Computed properties of MnNi2Pt9 (P-3m1)

This crystal was modelled from MnPt3 (Pm-3m) by replacing 66.7% of the Mn by Ni in an ordered pattern.

How was it computed?
PBEsol: plane-wave DFT, gave the structure
HSE06: hybrid DFT, relaxed for itself

Computing times, on virtual CPUs of a shared AMD EPYC server
Method | k-points | One run
PBEsol | 7×7×5 | 90 s on 1 CPU
r2SCAN | 7×7×5 | 1.8 min on 1 CPU
HSE06 | 7×7×5 | 1.7 min on 16 CPUs
PBEsol+DMFT (w2dynamics) | 8×8×6 | not given
One run is the wall time to compute the 12-atom cell from scratch, at fixed geometry with those k-points, plus any analysis of its bands, orbitals and charges, which differs between methods. DMFT's k-points and times are for primitive cells, which can have fewer atoms, and one run covers its bands and all the iterations of its loop.

The formation energy's elemental references include antiferromagnetic fcc Mn. HSE06 tends to make a metal's bands too wide and its moments too large, so a GGA is often nearer to measurement. Bulk MnNi2Pt9 was computed with parallel spins. At its relaxed geometry under PBEsol, the lower of two antiparallel starts ends within 15 meV per magnetic atom, so the true order is left open.

Where are the atoms?
The crystal is trigonal (P-3m1). Its primitive cell in extended XYZ format, in Å:
12
Lattice="3.8412 0 3.8412 0 3.8412 3.8412 -3.8413 -3.8413 3.8413" pbc="T T T"
Ni -3.823 -3.823 3.823
Ni -0.018 -0.018 3.859
Mn 0 0 7.683
Pt -0.001 1.915 1.927
Pt 0.001 1.927 5.756
Pt 0 -1.921 5.762
Pt 1.915 -0.001 1.927
Pt 1.927 0.001 5.756
Pt -1.921 0 5.762
Pt -1.921 -1.921 3.841
Pt 1.915 1.915 3.842
Pt 1.927 1.927 7.682

What does the calculation predict?
Property | Method and value
Formation energy (eV/atom) | PBEsol gives −0.141
Spin moment per atom (μB) | PBEsol gives 0.52, HSE06 gives 0.82
Volume per atom (Å³) | PBEsol gives 14.17
Bulk modulus (GPa) | PBEsol gives 262

It has no band gap in PBEsol, and the states at the Fermi level are mainly Pt d and Ni d. It has none in HSE06 either. Dynamical mean-field theory (PBEsol+DMFT in w2dynamics; U = 6 eV and J = 0.76 eV on Mn d; U = 8.5 eV and J = 0.93 eV on Ni d) describes the paramagnet at 600 K. Such results depend on U and J. The paramagnet is a metal whose carriers scatter off the localised d electrons of Mn, so no mass enhancement is given. It has unscreened d moments of up to 4.0 μB.

What is known of its stability?
At 0 K, PBEsol finds no imaginary vibration at the zone centre, though r2SCAN in a DFT program finds it unstable, with imaginary vibration at the zone centre (down to 158i cm⁻¹). Its PBEsol energy of mixing from MnPt3 and NiPt3 in the Pm-3m structure is +7 meV/atom.